Relaxed structures: Ta3Au

In Ta3Au, one Ta atom in 24 was replaced by Ag or Pb. All runs used one cell of 32 atoms, in which the atoms and the lattice relaxed.

Ag substituting for Ta in Ta3Au (Pm-3n), 1 in 24, relaxed in r2SCAN (VASP):
{"group": "I-4m2", "cell": {"a": 10.413, "c": 10.45}, "sites": [["Ag", "2d", 0, 0.5, 0.75], ["Au", "8i", 0, 0.2456, 0.8735], ["Au", "8i", 0, 0.2464, 0.3723], ["Ta", "2a", 0, 0, 0], ["Ta", "2b", 0, 0, 0.5], ["Ta", "2c", 0, 0.5, 0.25], ["Ta", "4e", 0, 0, 0.2515], ["Ta", "4f", 0, 0.5, 0.0063], ["Ta", "16j", 0.125, 0.252, 0.6253], ["Ta", "16j", 0.1252, 0.2533, 0.1232]]}

Ag substituting for Ta in Ta3Au (Pm-3n), 1 in 24, relaxed in PBEsol (VASP):
{"group": "I-4m2", "cell": {"a": 10.342, "c": 10.371}, "sites": [["Ag", "2d", 0, 0.5, 0.75], ["Au", "8i", 0, 0.2462, 0.8733], ["Au", "8i", 0, 0.2466, 0.3728], ["Ta", "2a", 0, 0, 0], ["Ta", "2b", 0, 0, 0.5], ["Ta", "2c", 0, 0.5, 0.25], ["Ta", "4e", 0, 0, 0.251], ["Ta", "4f", 0, 0.5, 0.0059], ["Ta", "16j", 0.1249, 0.252, 0.6252], ["Ta", "16j", 0.1253, 0.2532, 0.1236]]}

Pb substituting for Ta in Ta3Au (Pm-3n), 1 in 24, relaxed in r2SCAN (VASP):
{"group": "I-4m2", "cell": {"a": 10.458, "c": 10.495}, "sites": [["Au", "8i", 0, 0.24, 0.8755], ["Au", "8i", 0, 0.2475, 0.3709], ["Pb", "2d", 0, 0.5, 0.75], ["Ta", "2a", 0, 0, 0], ["Ta", "2b", 0, 0, 0.5], ["Ta", "2c", 0, 0.5, 0.25], ["Ta", "4e", 0, 0, 0.2523], ["Ta", "4f", 0, 0.5, 0.009], ["Ta", "16j", 0.1245, 0.2541, 0.1224], ["Ta", "16j", 0.1259, 0.2487, 0.6231]]}

Pb substituting for Ta in Ta3Au (Pm-3n), 1 in 24, relaxed in PBEsol (VASP):
{"group": "I-4m2", "cell": {"a": 10.388, "c": 10.416}, "sites": [["Au", "8i", 0, 0.2406, 0.8755], ["Au", "8i", 0, 0.2478, 0.3714], ["Pb", "2d", 0, 0.5, 0.75], ["Ta", "2a", 0, 0, 0], ["Ta", "2b", 0, 0, 0.5], ["Ta", "2c", 0, 0.5, 0.25], ["Ta", "4e", 0, 0, 0.2519], ["Ta", "4f", 0, 0.5, 0.0091], ["Ta", "16j", 0.1247, 0.2537, 0.1228], ["Ta", "16j", 0.1257, 0.2484, 0.623]]}
